Relaxed structures: AuIn

In AuIn, every In atom was replaced by Ga, Ag or Sb. Each began in the structure of AuIn, and the atoms and the lattice relaxed within its symmetry.

AuIn (P21/m), relaxed in optPBE-vdW (VASP):
{"group": "P2_1/m", "cell": {"a": 3.811, "b": 4.308, "c": 5.783, "beta": 108.84}, "sites": [["Au", "2e", 0.0943, 0.75, 0.1851], ["In", "2e", 0.3542, 0.75, 0.7087]]}

AuIn (P21/m), relaxed in HSE06 (our DFT code):
{"group": "P2_1/m", "cell": {"a": 3.646, "b": 4.295, "c": 5.664, "beta": 107.79}, "sites": [["Au", "2e", 0.0961, 0.75, 0.1774], ["In", "2e", 0.3479, 0.75, 0.7006]]}

AuGa (P21/m), relaxed in PBEsol (our DFT code):
{"group": "P2_1/m", "cell": {"a": 3.624, "b": 3.649, "c": 5.206, "beta": 93.02}, "sites": [["Au", "2e", 0.2231, 0.75, 0.168], ["Ga", "2e", 0.2763, 0.75, 0.6642]]}

AuGa (P21/m), relaxed in optPBE-vdW (VASP) (doubtful: it relaxed to a cell whose proportions differ from the given one's by over 8%):
{"group": "P2_1/m", "cell": {"a": 3.721, "b": 3.871, "c": 5.419, "beta": 100.06}, "sites": [["Au", "2e", 0.1732, 0.75, 0.1957], ["Ga", "2e", 0.3173, 0.75, 0.6955]]}

AuGa (P21/m), relaxed in HSE06 (our DFT code):
{"group": "P2_1/m", "cell": {"a": 3.565, "b": 3.784, "c": 5.221, "beta": 92.57}, "sites": [["Au", "2e", 0.2288, 0.75, 0.1625], ["Ga", "2e", 0.2713, 0.75, 0.658]]}

AuAg (P21/m), relaxed in PBEsol (our DFT code):
{"group": "P2_1/m", "cell": {"a": 2.849, "b": 4.734, "c": 4.984, "beta": 90.43}, "sites": [["Ag", "2e", 0.4985, 0.25, 0.6657], ["Au", "2e", 0.001, 0.75, 0.8334]]}

AuAg (P21/m), relaxed in optPBE-vdW (VASP):
{"group": "P2_1/m", "cell": {"a": 2.922, "b": 4.87, "c": 5.102, "beta": 90.15}, "sites": [["Ag", "2e", 0.4983, 0.25, 0.6657], ["Au", "2e", 0.0016, 0.75, 0.8329]]}

AuAg (P21/m), relaxed in HSE06 (our DFT code):
{"group": "P2_1/m", "cell": {"a": 2.891, "b": 4.788, "c": 5.088, "beta": 90.85}, "sites": [["Ag", "2e", 0.4979, 0.25, 0.6647], ["Au", "2e", 0.0008, 0.75, 0.8354]]}

AuSb (P21/m), relaxed in optPBE-vdW (VASP):
{"group": "P2_1/m", "cell": {"a": 4.273, "b": 3.964, "c": 5.764, "beta": 103.66}, "sites": [["Au", "2e", 0.1909, 0.25, 0.2165], ["Sb", "2e", 0.2963, 0.25, 0.7283]]}

AuSb (P21/m), relaxed in HSE06 (our DFT code):
{"group": "P2_1/m", "cell": {"a": 4.257, "b": 3.887, "c": 5.646, "beta": 106.86}, "sites": [["Au", "2e", 0.174, 0.25, 0.1972], ["Sb", "2e", 0.3048, 0.25, 0.7162]]}

AuAg (P21/m), held on the lattice of AuIn, relaxed in PBEsol (our DFT code):
{"group": "P2_1/m", "cell": {"a": 3.618, "b": 4.275, "c": 5.598, "beta": 108.85}, "sites": [["Ag", "2e", 0.345, 0.25, 0.7027], ["Au", "2e", 0.0915, 0.25, 0.1695]]}

AuAg (P21/m), held on the lattice of AuIn, relaxed in optPBE-vdW (VASP):
{"group": "P2_1/m", "cell": {"a": 3.814, "b": 4.307, "c": 5.783, "beta": 108.72}, "sites": [["Ag", "2e", 0.362, 0.75, 0.7031], ["Au", "2e", 0.0779, 0.75, 0.1737]]}

AuAg (P21/m), held on the lattice of AuIn, relaxed in HSE06 (our DFT code):
{"group": "P2_1/m", "cell": {"a": 3.645, "b": 4.295, "c": 5.664, "beta": 107.78}, "sites": [["Ag", "2e", 0.3552, 0.75, 0.6941], ["Au", "2e", 0.0761, 0.75, 0.1651]]}
